Relaxed structures: LaOs3Si2

In LaOs3Si2, every Os atom was replaced by Mn, Fe, Co or Ru. Each began in the structure of LaOs3Si2, and the atoms and the lattice relaxed within its symmetry.

LaOs3Si2 (P6/mmm), relaxed in PBEsol (VASP):
{"group": "P6/mmm", "cell": {"a": 5.565, "c": 3.723}, "sites": [["La", "1a", 0, 0, 0], ["Os", "3g", 0, 0.5, 0.5], ["Si", "2c", "1/3", "2/3", 0]]}

LaFe3Si2 (P6/mmm), spin-polarized, relaxed in PBEsol (VASP):
{"group": "P6/mmm", "cell": {"a": 5.259, "c": 3.599}, "sites": [["Fe", "3g", 0, 0.5, 0.5], ["La", "1a", 0, 0, 0], ["Si", "2c", "1/3", "2/3", 0]]}

LaMn3Si2 (P6/mmm), held on the lattice of LaOs3Si2, spin-polarized, relaxed in PBEsol (VASP):
{"group": "P6/mmm", "cell": {"a": 5.565, "c": 3.723}, "sites": [["La", "1a", 0, 0, 0], ["Mn", "3g", 0, 0.5, 0.5], ["Si", "2c", "1/3", "2/3", 0]]}
